Relaxed structures: ZrSi2CGe2

Biaxial strain was applied to ZrSi2CGe2 in the (100) plane. Positive strain is tensile. Indices refer to the conventional cell of the ordered crystal (Imm2). The atoms and the rest of the lattice relaxed, so that the only stress is the imposed one.

ZrSi2CGe2 (Imm2), relaxed in r2SCAN:
{"group": "Imm2", "cell": {"a": 3.186, "b": 3.884, "c": 18.152}, "sites": [["C", "2b", 0, 0.5, 0.7614], ["Ge", "2b", 0, 0.5, 0.0743], ["Ge", "2b", 0, 0.5, 0.3971], ["Si", "2a", 0, 0, 0.3136], ["Si", "2a", 0, 0, 0.9986], ["Zr", "2a", 0, 0, 0.705]]}

ZrSi2CGe2 (Imm2), relaxed in HISS:
{"group": "Imm2", "cell": {"a": 3.289, "b": 3.87, "c": 17.496}, "sites": [["C", "2a", 0, 0, 0.7626], ["Ge", "2a", 0, 0, 0.072], ["Ge", "2a", 0, 0, 0.3992], ["Si", "2b", 0, 0.5, 0.316], ["Si", "2b", 0, 0.5, 0.995], ["Zr", "2b", 0, 0.5, 0.7052]]}

ZrSi2CGe2 (Imm2), -3% biaxial strain in the (100) plane, relaxed in r2SCAN:
{"group": "Imm2", "cell": {"a": 3.317, "b": 3.766, "c": 17.588}, "sites": [["C", "2b", 0, 0.5, 0.7638], ["Ge", "2b", 0, 0.5, 0.0729], ["Ge", "2b", 0, 0.5, 0.3999], ["Si", "2a", 0, 0, 0.3151], ["Si", "2a", 0, 0, 0.9947], ["Zr", "2a", 0, 0, 0.7036]]}

ZrSi2CGe2 (Imm2), -3% biaxial strain in the (100) plane, relaxed in PBEsol:
{"group": "Imm2", "cell": {"a": 3.254, "b": 3.756, "c": 17.623}, "sites": [["C", "2a", 0, 0, 0.7624], ["Ge", "2a", 0, 0, 0.075], ["Ge", "2a", 0, 0, 0.3985], ["Si", "2b", 0, 0.5, 0.3134], ["Si", "2b", 0, 0.5, 0.9969], ["Zr", "2b", 0, 0.5, 0.7037]]}

ZrSi2CGe2 (Imm2), -3% biaxial strain in the (100) plane, relaxed in HISS:
{"group": "Imm2", "cell": {"a": 3.4, "b": 3.753, "c": 16.97}, "sites": [["C", "2a", 0, 0, 0.7645], ["Ge", "2a", 0, 0, 0.0717], ["Ge", "2a", 0, 0, 0.401], ["Si", "2b", 0, 0.5, 0.3162], ["Si", "2b", 0, 0.5, 0.9923], ["Zr", "2b", 0, 0.5, 0.7044]]}

ZrSi2CGe2 (Imm2), -1.5% biaxial strain in the (100) plane, relaxed in r2SCAN:
{"group": "Imm2", "cell": {"a": 3.256, "b": 3.825, "c": 17.86}, "sites": [["C", "2a", 0, 0, 0.7626], ["Ge", "2a", 0, 0, 0.0733], ["Ge", "2a", 0, 0, 0.3987], ["Si", "2b", 0, 0.5, 0.3146], ["Si", "2b", 0, 0.5, 0.9966], ["Zr", "2b", 0, 0.5, 0.7041]]}

ZrSi2CGe2 (Imm2), -1.5% biaxial strain in the (100) plane, relaxed in PBEsol:
{"group": "Imm2", "cell": {"a": 3.182, "b": 3.814, "c": 17.896}, "sites": [["C", "2a", 0, 0, 0.7611], ["Ge", "2a", 0, 0, 0.0756], ["Ge", "2a", 0, 0, 0.397], ["Si", "2b", 0, 0.5, 0.3131], ["Si", "2b", 0, 0.5, 0.9988], ["Zr", "2b", 0, 0.5, 0.7044]]}

ZrSi2CGe2 (Imm2), -1.5% biaxial strain in the (100) plane, relaxed in HISS:
{"group": "Imm2", "cell": {"a": 3.34, "b": 3.811, "c": 17.233}, "sites": [["C", "2b", 0, 0.5, 0.7635], ["Ge", "2b", 0, 0.5, 0.0719], ["Ge", "2b", 0, 0.5, 0.4], ["Si", "2a", 0, 0, 0.3162], ["Si", "2a", 0, 0, 0.9938], ["Zr", "2a", 0, 0, 0.7047]]}

ZrSi2CGe2 (Imm2), +1.5% biaxial strain in the (100) plane, relaxed in r2SCAN:
{"group": "Imm2", "cell": {"a": 3.16, "b": 3.941, "c": 18.404}, "sites": [["C", "2b", 0, 0.5, 0.7608], ["Ge", "2b", 0, 0.5, 0.0744], ["Ge", "2b", 0, 0.5, 0.3967], ["Si", "2a", 0, 0, 0.3132], ["Si", "2a", 0, 0, 0.9991], ["Zr", "2a", 0, 0, 0.7058]]}

ZrSi2CGe2 (Imm2), +1.5% biaxial strain in the (100) plane, relaxed in PBEsol:
{"group": "Imm2", "cell": {"a": 3.13, "b": 3.931, "c": 18.441}, "sites": [["C", "2b", 0, 0.5, 0.7597], ["Ge", "2b", 0, 0.5, 0.0756], ["Ge", "2b", 0, 0.5, 0.3964], ["Si", "2a", 0, 0, 0.3127], ["Si", "2a", 0, 0, 0.9998], ["Zr", "2a", 0, 0, 0.7058]]}

ZrSi2CGe2 (Imm2), +1.5% biaxial strain in the (100) plane, relaxed in HISS:
{"group": "Imm2", "cell": {"a": 3.266, "b": 3.927, "c": 17.758}, "sites": [["C", "2a", 0, 0, 0.7622], ["Ge", "2a", 0, 0, 0.0716], ["Ge", "2a", 0, 0, 0.3991], ["Si", "2b", 0, 0.5, 0.3161], ["Si", "2b", 0, 0.5, 0.9952], ["Zr", "2b", 0, 0.5, 0.7057]]}

ZrSi2CGe2 (Imm2), +3% biaxial strain in the (100) plane, relaxed in r2SCAN:
{"group": "Imm2", "cell": {"a": 3.146, "b": 3.999, "c": 18.675}, "sites": [["C", "2b", 0, 0.5, 0.7603], ["Ge", "2b", 0, 0.5, 0.0742], ["Ge", "2b", 0, 0.5, 0.3967], ["Si", "2a", 0, 0, 0.3129], ["Si", "2a", 0, 0, 0.9994], ["Zr", "2a", 0, 0, 0.7065]]}

ZrSi2CGe2 (Imm2), +3% biaxial strain in the (100) plane, relaxed in PBEsol:
{"group": "Imm2", "cell": {"a": 3.115, "b": 3.989, "c": 18.713}, "sites": [["C", "2a", 0, 0, 0.7591], ["Ge", "2a", 0, 0, 0.0755], ["Ge", "2a", 0, 0, 0.3963], ["Si", "2b", 0, 0.5, 0.0002], ["Si", "2b", 0, 0.5, 0.3123], ["Zr", "2b", 0, 0.5, 0.7066]]}

ZrSi2CGe2 (Imm2), +3% biaxial strain in the (100) plane, relaxed in HISS:
{"group": "Imm2", "cell": {"a": 3.186, "b": 3.985, "c": 18.02}, "sites": [["C", "2b", 0, 0.5, 0.7606], ["Ge", "2b", 0, 0.5, 0.0736], ["Ge", "2b", 0, 0.5, 0.3966], ["Si", "2a", 0, 0, 0.3135], ["Si", "2a", 0, 0, 0.9992], ["Zr", "2a", 0, 0, 0.7065]]}

ZrSi2CGe2 (Imm2), +3% biaxial strain in the (100) plane, other dimensions held, relaxed in r2SCAN:
{"group": "Imm2", "cell": {"a": 3.191, "b": 3.999, "c": 18.675}, "sites": [["C", "2b", 0, 0.5, 0.7605], ["Ge", "2b", 0, 0.5, 0.0744], ["Ge", "2b", 0, 0.5, 0.3967], ["Si", "2a", 0, 0, 0.3123], ["Si", "2a", 0, 0, 0.9992], ["Zr", "2a", 0, 0, 0.7068]]}

ZrSi2CGe2 (Imm2), +3% biaxial strain in the (100) plane, other dimensions held, relaxed in PBEsol:
{"group": "Imm2", "cell": {"a": 3.148, "b": 3.989, "c": 18.713}, "sites": [["C", "2a", 0, 0, 0.7593], ["Ge", "2a", 0, 0, 0.0757], ["Ge", "2a", 0, 0, 0.3963], ["Si", "2b", 0, 0.5, 0], ["Si", "2b", 0, 0.5, 0.3118], ["Zr", "2b", 0, 0.5, 0.7069]]}

ZrSi2CGe2 (Imm2), +3% biaxial strain in the (100) plane, other dimensions held, relaxed in HISS:
{"group": "Imm2", "cell": {"a": 3.289, "b": 3.985, "c": 18.02}, "sites": [["C", "2a", 0, 0, 0.7623], ["Ge", "2a", 0, 0, 0.0712], ["Ge", "2a", 0, 0, 0.3991], ["Si", "2b", 0, 0.5, 0.3159], ["Si", "2b", 0, 0.5, 0.9948], ["Zr", "2b", 0, 0.5, 0.7067]]}
